Relaxed structures: TaMoSe4

Biaxial strain was applied to TaMoSe4 in the (100) plane. Positive strain is tensile. Indices refer to the conventional cell of the ordered crystal (Cm). On the hexagonal axes of the simpler crystal in which Mo and Ta aren't told apart, (100) is of the type {0001}. The atoms and the rest of the lattice relaxed, so that the only stress is the imposed one.

TaMoSe4 (Cm), -2% biaxial strain in the (100) plane, relaxed in PBE+D3(BJ) (VASP):
{"group": "Cm", "cell": {"a": 12.668, "b": 3.291, "c": 5.713, "beta": 98.61}, "sites": [["Mo", "2a", 0.4997, 0, 0.4993], ["Se", "2a", 0.1342, 0, 0.7081], ["Se", "2a", 0.1359, 0.5, 0.2147], ["Se", "2a", 0.3633, 0, 0.1247], ["Se", "2a", 0.3654, 0.5, 0.6184], ["Ta", "2a", 0.4995, 0.5, 0.0008]]}

TaMoSe4 (Cm), -1% biaxial strain in the (100) plane, relaxed in PBE+D3(BJ) (VASP):
{"group": "Cm", "cell": {"a": 12.606, "b": 3.325, "c": 5.772, "beta": 98.74}, "sites": [["Mo", "2a", 0.0004, 0.5, 0.5004], ["Se", "2a", 0.1344, 0, 0.3816], ["Se", "2a", 0.1362, 0.5, 0.875], ["Se", "2a", 0.3645, 0, 0.7853], ["Se", "2a", 0.366, 0.5, 0.2922], ["Ta", "2a", 0.0005, 0, 0.9996]]}

TaMoSe4 (Cm), +1% biaxial strain in the (100) plane, relaxed in PBE+D3(BJ) (VASP):
{"group": "Cm", "cell": {"a": 12.505, "b": 3.392, "c": 5.888, "beta": 99.04}, "sites": [["Mo", "2a", 0.0005, 0.5, 0.5009], ["Se", "2a", 0.1335, 0, 0.3814], ["Se", "2a", 0.1353, 0.5, 0.8751], ["Se", "2a", 0.3652, 0, 0.7849], ["Se", "2a", 0.3669, 0.5, 0.2925], ["Ta", "2a", 0.0005, 0, 0.9991]]}

TaMoSe4 (Cm), +2% biaxial strain in the (100) plane, relaxed in PBE+D3(BJ) (VASP):
{"group": "Cm", "cell": {"a": 12.456, "b": 3.426, "c": 5.947, "beta": 99.18}, "sites": [["Mo", "2a", 0.0006, 0.5, 0.5011], ["Se", "2a", 0.1331, 0, 0.3813], ["Se", "2a", 0.1349, 0.5, 0.8751], ["Se", "2a", 0.3656, 0, 0.7848], ["Se", "2a", 0.3674, 0.5, 0.2928], ["Ta", "2a", 0.0005, 0, 0.9989]]}

TaMoSe4 (Cm), +2% biaxial strain in the (100) plane, other dimensions held, relaxed in PBE+D3(BJ) (VASP):
{"group": "Cm", "cell": {"a": 12.559, "b": 3.426, "c": 5.947, "beta": 99.06}, "sites": [["Mo", "2a", 0.0006, 0.5, 0.5012], ["Se", "2a", 0.1321, 0, 0.3808], ["Se", "2a", 0.1339, 0.5, 0.8746], ["Se", "2a", 0.3665, 0, 0.7854], ["Se", "2a", 0.3684, 0.5, 0.2933], ["Ta", "2a", 0.0005, 0, 0.9987]]}
